Y2Sc8AlGaN12 (Cm)

Y2Sc8AlGaN12 was derived from YSc4InN6 (P3m1; itself made from ScN by substitution) by replacing In by Ga, then replacing 50% of the Ga by Al in an ordered pattern.

The DFT code relaxed the cell in HSE06, with the DFT code's soft PAW datasets, plane waves to 420 eV, Gaussian smearing of 0.02 eV, and energies, forces and stresses corrected to twice the k-points along each axis by r2SCAN's change. A copy was also relaxed with r2SCAN.

Computing times, on virtual CPUs of a shared AMD EPYC server
Method | k-points | One run
HSE06 | 7×7×7 | 1.9 min on 16 CPUs
r2SCAN | 7×7×7 | 2.5 min on 4 CPUs
r2SCAN+rVV10 | 7×7×7 | 2.6 min on 2 CPUs
r2SCAN0 | 4×4×4 | 1.7 min on 6 CPUs
One run is the wall time to compute the 24-atom cell from scratch, at fixed geometry with those k-points, plus any analysis of its bands, orbitals and charges, which differs between methods. Semilocal runs correct the energies, forces and stresses of HSE06 for a coarse k-mesh, and a single run's time leaves them out.

The crystal is monoclinic (Cm). Its primitive cell in POSCAR format:
Y2Sc8AlGaN12
1.0
-3.191 0 0
0 5.5276 0.0004
1.5955 -2.7649 -15.505
N Sc Y Al Ga
12 8 2 1 1
Direct
0.4603 0.1263 0.9206
0.9599 0.6274 0.9197
0.8766 0.877 0.7533
0.3767 0.3764 0.7535
0.7932 0.1269 0.5865
0.2933 0.6263 0.5866
0.21 0.8758 0.4201
0.7098 0.3771 0.4195
0.6165 0.6223 0.2329
0.1166 0.1102 0.2331
0.5429 0.8704 0.0858
0.0428 0.3826 0.0856
0.0023 0.0022 0.0046
0.5019 0.5022 0.0038
0.9186 0.252 0.8371
0.4186 0.7521 0.8373
0.3352 0.0018 0.6704
0.8352 0.5019 0.6704
0.7518 0.7515 0.5035
0.2519 0.252 0.5038
0.6633 0.9965 0.3266
0.1625 0.4957 0.3251
0.08 0.7467 0.16
0.5802 0.2469 0.1604

At 0 K, the machine-learned potential PET-OMat-S+D3(BJ) finds no imaginary vibration in a supercell of 48 atoms.

Property | HSE06 | r2SCAN
Band gap (eV) | 1.16 | 0.57
Formation energy (eV/atom) | −1.752 | −1.857
Volume per atom (Å³) | 11.39 | 11.48

In HSE06 the gap is indirect. r2SCAN0 typically makes a semiconductor's gap 0.7 eV too wide. The hybrid r2SCAN0 in a DFT program disagrees on the band gap, giving 2.11 eV. PBEsol in a DFT program disagrees on the band gap, giving 0.10 eV.